Relaxed structures: Mg3Ir2Ag

In Mg3Ir2Ag, every Ir atom was replaced by Ru, Pt or Au. Each began in the structure of Mg3Ir2Ag, and the atoms and the lattice relaxed within its symmetry.

Mg3Ir2Ag (P4/mmm), relaxed in AM05 (VASP):
{"group": "P4/mmm", "cell": {"a": 3.177, "c": 9.237}, "sites": [["Ag", "1d", 0.5, 0.5, 0.5], ["Ir", "2h", 0.5, 0.5, 0.1636], ["Mg", "1a", 0, 0, 0], ["Mg", "2g", 0, 0, 0.3143]]}

Mg3Ir2Ag (P4/mmm), relaxed in BEEF-vdW (VASP):
{"group": "P4/mmm", "cell": {"a": 3.227, "c": 9.467}, "sites": [["Ag", "1d", 0.5, 0.5, 0.5], ["Ir", "2h", 0.5, 0.5, 0.1628], ["Mg", "1a", 0, 0, 0], ["Mg", "2g", 0, 0, 0.3113]]}

Mg3Ir2Ag (P4/mmm), relaxed in HSE06 (our DFT code):
{"group": "P4/mmm", "cell": {"a": 3.182, "c": 9.311}, "sites": [["Ag", "1d", 0.5, 0.5, 0.5], ["Ir", "2h", 0.5, 0.5, 0.1629], ["Mg", "1a", 0, 0, 0], ["Mg", "2g", 0, 0, 0.3102]]}

Mg3Ru2Ag (P4/mmm), spin-polarized, unstable to distortion according to a learned potential, relaxed in PBEsol (our DFT code):
{"group": "P4/mmm", "cell": {"a": 3.246, "c": 9.054}, "sites": [["Ag", "1d", 0.5, 0.5, 0.5], ["Mg", "1a", 0, 0, 0], ["Mg", "2g", 0, 0, 0.3136], ["Ru", "2h", 0.5, 0.5, 0.1476]]}

Mg3Ru2Ag (P4/mmm), spin-polarized, unstable to distortion according to a learned potential, relaxed in AM05 (VASP):
{"group": "P4/mmm", "cell": {"a": 3.248, "c": 9.063}, "sites": [["Ag", "1d", 0.5, 0.5, 0.5], ["Mg", "1a", 0, 0, 0], ["Mg", "2g", 0, 0, 0.3134], ["Ru", "2h", 0.5, 0.5, 0.1466]]}

Mg3Ru2Ag (P4/mmm), spin-polarized, unstable to distortion according to a learned potential, relaxed in BEEF-vdW (VASP):
{"group": "P4/mmm", "cell": {"a": 3.311, "c": 9.231}, "sites": [["Ag", "1d", 0.5, 0.5, 0.5], ["Mg", "1a", 0, 0, 0], ["Mg", "2g", 0, 0, 0.311], ["Ru", "2h", 0.5, 0.5, 0.1462]]}

Mg3Ru2Ag (P4/mmm), spin-polarized, unstable to distortion according to a learned potential, relaxed in r2SCAN+rVV10 (our DFT code):
{"group": "P4/mmm", "cell": {"a": 3.278, "c": 8.99}, "sites": [["Ag", "1d", 0.5, 0.5, 0.5], ["Mg", "1a", 0, 0, 0], ["Mg", "2g", 0, 0, 0.3131], ["Ru", "2h", 0.5, 0.5, 0.1446]]}

Mg3Ru2Ag (P4/mmm), spin-polarized, unstable to distortion according to a learned potential, relaxed in HSE06 (our DFT code):
{"group": "P4/mmm", "cell": {"a": 3.294, "c": 9.055}, "sites": [["Ag", "1d", 0.5, 0.5, 0.5], ["Mg", "1a", 0, 0, 0], ["Mg", "2g", 0, 0, 0.3082], ["Ru", "2h", 0.5, 0.5, 0.1419]]}

Mg3Pt2Ag (P4/mmm), relaxed in PBEsol (our DFT code):
{"group": "P4/mmm", "cell": {"a": 3.0, "c": 10.762}, "sites": [["Ag", "1d", 0.5, 0.5, 0.5], ["Mg", "1a", 0, 0, 0], ["Mg", "2g", 0, 0, 0.3164], ["Pt", "2h", 0.5, 0.5, 0.1606]]}

Mg3Pt2Ag (P4/mmm), relaxed in AM05 (VASP):
{"group": "P4/mmm", "cell": {"a": 3.005, "c": 10.723}, "sites": [["Ag", "1d", 0.5, 0.5, 0.5], ["Mg", "1a", 0, 0, 0], ["Mg", "2g", 0, 0, 0.3161], ["Pt", "2h", 0.5, 0.5, 0.1602]]}

Mg3Pt2Ag (P4/mmm), relaxed in BEEF-vdW (VASP):
{"group": "P4/mmm", "cell": {"a": 3.102, "c": 10.691}, "sites": [["Ag", "1d", 0.5, 0.5, 0.5], ["Mg", "1a", 0, 0, 0], ["Mg", "2g", 0, 0, 0.3148], ["Pt", "2h", 0.5, 0.5, 0.1602]]}

Mg3Pt2Ag (P4/mmm), relaxed in r2SCAN+rVV10 (our DFT code):
{"group": "P4/mmm", "cell": {"a": 3.022, "c": 10.595}, "sites": [["Ag", "1d", 0.5, 0.5, 0.5], ["Mg", "1a", 0, 0, 0], ["Mg", "2g", 0, 0, 0.3156], ["Pt", "2h", 0.5, 0.5, 0.1602]]}

Mg3Pt2Ag (P4/mmm), relaxed in HSE06 (our DFT code):
{"group": "P4/mmm", "cell": {"a": 3.035, "c": 10.734}, "sites": [["Ag", "1d", 0.5, 0.5, 0.5], ["Mg", "1a", 0, 0, 0], ["Mg", "2g", 0, 0, 0.3125], ["Pt", "2h", 0.5, 0.5, 0.1592]]}

Mg3Au2Ag (P4/mmm), relaxed in PBEsol (our DFT code):
{"group": "P4/mmm", "cell": {"a": 3.264, "c": 9.807}, "sites": [["Ag", "1d", 0.5, 0.5, 0.5], ["Au", "2h", 0.5, 0.5, 0.1662], ["Mg", "1a", 0, 0, 0], ["Mg", "2g", 0, 0, 0.3289]]}

Mg3Au2Ag (P4/mmm), relaxed in AM05 (VASP):
{"group": "P4/mmm", "cell": {"a": 3.265, "c": 9.812}, "sites": [["Ag", "1d", 0.5, 0.5, 0.5], ["Au", "2h", 0.5, 0.5, 0.1659], ["Mg", "1a", 0, 0, 0], ["Mg", "2g", 0, 0, 0.3286]]}

Mg3Au2Ag (P4/mmm), relaxed in BEEF-vdW (VASP):
{"group": "P4/mmm", "cell": {"a": 3.345, "c": 10.012}, "sites": [["Ag", "1d", 0.5, 0.5, 0.5], ["Au", "2h", 0.5, 0.5, 0.1664], ["Mg", "1a", 0, 0, 0], ["Mg", "2g", 0, 0, 0.3282]]}

Mg3Au2Ag (P4/mmm), relaxed in r2SCAN+rVV10 (our DFT code):
{"group": "P4/mmm", "cell": {"a": 3.265, "c": 9.803}, "sites": [["Ag", "1d", 0.5, 0.5, 0.5], ["Au", "2h", 0.5, 0.5, 0.1659], ["Mg", "1a", 0, 0, 0], ["Mg", "2g", 0, 0, 0.3282]]}

Mg3Au2Ag (P4/mmm), relaxed in HSE06 (our DFT code):
{"group": "P4/mmm", "cell": {"a": 3.333, "c": 9.685}, "sites": [["Ag", "1d", 0.5, 0.5, 0.5], ["Au", "2h", 0.5, 0.5, 0.1655], ["Mg", "1a", 0, 0, 0], ["Mg", "2g", 0, 0, 0.3273]]}

Mg3Au2Ag (P4/mmm), held on the lattice of Mg3Ir2Ag, relaxed in r2SCAN (our DFT code):
{"group": "P4/mmm", "cell": {"a": 3.183, "c": 9.293}, "sites": [["Ag", "1d", 0.5, 0.5, 0.5], ["Au", "2h", 0.5, 0.5, 0.1667], ["Mg", "1a", 0, 0, 0], ["Mg", "2g", 0, 0, 0.3309]]}

Mg3Au2Ag (P4/mmm), held on the lattice of Mg3Ir2Ag, relaxed in PBEsol (our DFT code):
{"group": "P4/mmm", "cell": {"a": 3.177, "c": 9.225}, "sites": [["Ag", "1d", 0.5, 0.5, 0.5], ["Au", "2h", 0.5, 0.5, 0.1668], ["Mg", "1a", 0, 0, 0], ["Mg", "2g", 0, 0, 0.3315]]}

Mg3Au2Ag (P4/mmm), held on the lattice of Mg3Ir2Ag, relaxed in AM05 (VASP):
{"group": "P4/mmm", "cell": {"a": 3.177, "c": 9.237}, "sites": [["Ag", "1d", 0.5, 0.5, 0.5], ["Au", "2h", 0.5, 0.5, 0.1666], ["Mg", "1a", 0, 0, 0], ["Mg", "2g", 0, 0, 0.3313]]}

Mg3Au2Ag (P4/mmm), held on the lattice of Mg3Ir2Ag, relaxed in BEEF-vdW (VASP):
{"group": "P4/mmm", "cell": {"a": 3.227, "c": 9.468}, "sites": [["Ag", "1d", 0.5, 0.5, 0.5], ["Au", "2h", 0.5, 0.5, 0.167], ["Mg", "1a", 0, 0, 0], ["Mg", "2g", 0, 0, 0.3311]]}

Mg3Au2Ag (P4/mmm), held on the lattice of Mg3Ir2Ag, relaxed in r2SCAN+rVV10 (our DFT code):
{"group": "P4/mmm", "cell": {"a": 3.171, "c": 9.253}, "sites": [["Ag", "1d", 0.5, 0.5, 0.5], ["Au", "2h", 0.5, 0.5, 0.1666], ["Mg", "1a", 0, 0, 0], ["Mg", "2g", 0, 0, 0.3311]]}

Mg3Au2Ag (P4/mmm), held on the lattice of Mg3Ir2Ag, relaxed in HSE06 (our DFT code):
{"group": "P4/mmm", "cell": {"a": 3.183, "c": 9.309}, "sites": [["Ag", "1d", 0.5, 0.5, 0.5], ["Au", "2h", 0.5, 0.5, 0.1662], ["Mg", "1a", 0, 0, 0], ["Mg", "2g", 0, 0, 0.3306]]}
